Tetragonal Sr2FeO2F2 from first principles

Sr2FeO2F2 was derived from Sr2CuO2F2 (I4/mmm) by replacing Cu by Fe.

We optimised the atoms and lattice with plane-wave r2SCAN in our DFT code, keeping the symmetry. We then ran BLYP+SOC (VASP) on the result. For comparison we relaxed it with PBEsol (our DFT code) and the machine-learned potential MACE-MPA-0.

Computing times, on virtual CPUs of a shared AMD EPYC server
Method | k-points | One run
r2SCAN (our DFT code) | 9×9×9 | 71 s on 1 CPU
PBEsol (our DFT code) | 9×9×9 | 44 s on 1 CPU
BLYP+SOC (VASP) | 9×9×9 | not given
r2SCAN (our DFT code, second run) | 9×9×9 | 46 s on 1 CPU
MS-B86bl (VASP) | 9×9×9 | not given
HSE06 (our DFT code) | 7×7×7 | 42 s on 6 CPUs
MACE-MPA-0 | n/a | under 1 s on 1 CPU
PBEsol+DMFT (w2dynamics) | 10×10×10 | not given
One run is the wall time to compute the 7-atom cell from scratch, at fixed geometry with those k-points, plus any analysis of its bands, orbitals and charges, which differs between methods. DMFT's k-points and times are for primitive cells, which can have fewer atoms, and one run covers its bands and all the iterations of its loop.

r2SCAN tends to overstate a metal's moments. r2SCAN often misses the gap of magnetic compounds like this one. The density of states is a broadened average over interpolated bands, and can be 20% or more from the value at the Fermi level itself. Bulk Sr2FeO2F2 was computed with parallel spins. At its relaxed geometry under PBEsol, the lower of two antiparallel starts ends within 15 meV per magnetic atom, so the true order is left open. That test may not hold for r2SCAN, which finds much larger moments.

Property | r2SCAN | PBEsol | BLYP+SOC | MACE-MPA-0
Formation energy (eV/atom) | −3.054 | −2.783 | n/a | n/a
Spin moment per atom (μB) | 0.54 | 0.45 | 0.46 | n/a
Volume per atom (Å³) | 14.71 | 14.13 | n/a | 15.64
Bulk modulus (GPa) | n/a | 96 | n/a | 80
Density of states at E_F (states/eV per atom) | 0.09 | 0.33 | 0.34 | n/a
Shear modulus (GPa) | n/a | 52 | n/a | 40
Debye temperature from elasticity (K) | n/a | 440 | n/a | 392

It has no band gap in r2SCAN, and the states at the Fermi level are mainly Fe d. Dynamical mean-field theory (PBEsol+DMFT in w2dynamics; U = 7.2 eV and J = 0.82 eV on Fe d; a static U of 12 eV on F p and 8 eV on O p) describes the paramagnet at 600 K. Such results depend on U and J, and a gap is typically 0.6 eV off. The paramagnet is an insulator, whose states are 70% Fe d just below the gap and 67% just above. It has a gap of about 1.8 eV and unscreened d moments of up to 3.8 μB.

At 0 K, r2SCAN finds no imaginary vibration at the zone centre.

data_Sr2FeO2F2
_symmetry_space_group_name_H-M 'I4/mmm'
_symmetry_Int_Tables_number 139
_cell_length_a 3.999
_cell_length_b 3.999
_cell_length_c 12.873
_cell_angle_alpha 90
_cell_angle_beta 90
_cell_angle_gamma 90
loop_
_atom_site_label
_atom_site_fract_x
_atom_site_fract_y
_atom_site_fract_z
O1 0 0.5 0
F1 0 0.5 0.25
Fe1 0 0 0
Sr1 0 0 0.3637